Relaxed structures: SrPd2Ga

Films of SrPd2Ga with (10-10) faces were cut to different thicknesses. Each has the bulk's composition, and bare surfaces. Indices refer to the conventional cell of the ordered crystal (P63/mmc). The in-plane lattice was held at the bulk's, and all atoms relaxed.

SrPd2Ga (P63/mmc), relaxed in PBEsol:
{"group": "P6_3/mmc", "cell": {"a": 4.352, "c": 10.328}, "sites": [["Ga", "2a", 0, 0, 0], ["Pd", "4f", "1/3", "2/3", 0.5524], ["Sr", "2c", "1/3", "2/3", 0.25]]}

The (10-10) surface of SrPd2Ga (P63/mmc), 3.8 Å film, relaxed in r2SCAN:
8
Lattice="4.3761 0 0 0 10.5295 0 0 0 15.5126" pbc="T T F"
Sr 0 2.632 6.021
Pd 0 6.452 7.116
Pd 0 9.342 7.116
Ga 2.188 0 7.756
Ga 2.188 5.265 7.756
Pd 0 1.187 8.396
Pd 0 4.077 8.396
Sr 0 7.897 9.492

The (10-10) surface of SrPd2Ga (P63/mmc), 3.8 Å film, relaxed in PBEsol:
8
Lattice="4.3519 0 0 0 10.3277 0 0 0 15.5126" pbc="T T F"
Sr 0 2.582 6.048
Pd 0 6.335 7.099
Pd 0 9.156 7.099
Ga 2.176 0 7.756
Ga 2.176 5.164 7.756
Pd 0 1.172 8.413
Pd 0 3.992 8.413
Sr 0 7.746 9.464

The (10-10) surface of SrPd2Ga (P63/mmc), 7.5 Å film, relaxed in r2SCAN:
16
Lattice="4.3761 0 0 0 10.5295 0 0 0 19.2815" pbc="T T F"
Pd 0 5.639 6.529
Pd 0 10.155 6.529
Sr 0 2.632 6.731
Ga 2.188 0.001 7.746
Ga 2.188 5.264 7.746
Sr 0 7.897 8.757
Pd 0 0.576 9.045
Pd 0 4.689 9.045
Pd 2.188 5.841 10.236
Pd 2.188 9.953 10.236
Sr 2.188 2.632 10.525
Ga 0 5.266 11.535
Ga 0 10.528 11.535
Sr 2.188 7.897 12.55
Pd 2.188 0.374 12.753
Pd 2.188 4.891 12.753

The (10-10) surface of SrPd2Ga (P63/mmc), 7.5 Å film, relaxed in PBEsol:
16
Lattice="4.3519 0 0 0 10.3277 0 0 0 19.2815" pbc="T T F"
Pd 0 5.565 6.552
Pd 0 9.926 6.552
Sr 0 2.582 6.718
Ga 2.176 5.181 7.753
Ga 2.176 10.31 7.753
Sr 0 7.746 8.802
Pd 0 0.58 9.044
Pd 0 4.584 9.044
Pd 2.176 5.744 10.238
Pd 2.176 9.748 10.238
Sr 2.176 2.582 10.479
Ga 0 0.017 11.529
Ga 0 5.146 11.529
Sr 2.176 7.746 12.564
Pd 2.176 0.402 12.729
Pd 2.176 4.762 12.729

The (10-10) surface of SrPd2Ga (P63/mmc), 11.3 Å film, relaxed in r2SCAN:
24
Lattice="4.3761 0 0 0 10.5295 0 0 0 23.0503" pbc="T T F"
Sr 0 2.632 6.61
Pd 0 5.67 6.568
Pd 0 10.124 6.568
Ga 2.188 0.038 7.733
Ga 2.188 5.227 7.733
Sr 0 7.897 8.802
Pd 0 0.592 9.046
Pd 0 4.673 9.046
Sr 2.188 2.632 10.336
Pd 2.188 5.819 10.255
Pd 2.188 9.975 10.255
Ga 0 0 11.525
Ga 0 5.265 11.525
Sr 2.188 7.897 12.714
Pd 2.188 0.554 12.795
Pd 2.188 4.71 12.795
Pd 0 5.856 14.004
Pd 0 9.938 14.004
Sr 0 2.632 14.248
Ga 2.188 5.302 15.317
Ga 2.188 10.492 15.317
Sr 0 7.897 16.44
Pd 0 0.405 16.483
Pd 0 4.859 16.483

The (10-10) surface of SrPd2Ga (P63/mmc), 11.3 Å film, relaxed in PBEsol:
24
Lattice="4.3519 0 0 0 10.3277 0 0 0 23.0503" pbc="T T F"
Sr 0 2.582 6.612
Pd 0 5.6 6.598
Pd 0 9.892 6.598
Ga 2.176 0.018 7.749
Ga 2.176 5.146 7.749
Sr 0 7.746 8.847
Pd 0 0.605 9.053
Pd 0 4.559 9.053
Sr 2.176 2.582 10.324
Pd 2.176 5.722 10.262
Pd 2.176 9.769 10.262
Ga 0 0 11.525
Ga 0 5.164 11.525
Sr 2.176 7.746 12.726
Pd 2.176 0.558 12.788
Pd 2.176 4.606 12.788
Pd 0 5.768 13.998
Pd 0 9.723 13.998
Sr 0 2.582 14.203
Ga 2.176 5.182 15.302
Ga 2.176 10.309 15.302
Sr 0 7.746 16.438
Pd 0 0.436 16.452
Pd 0 4.728 16.452
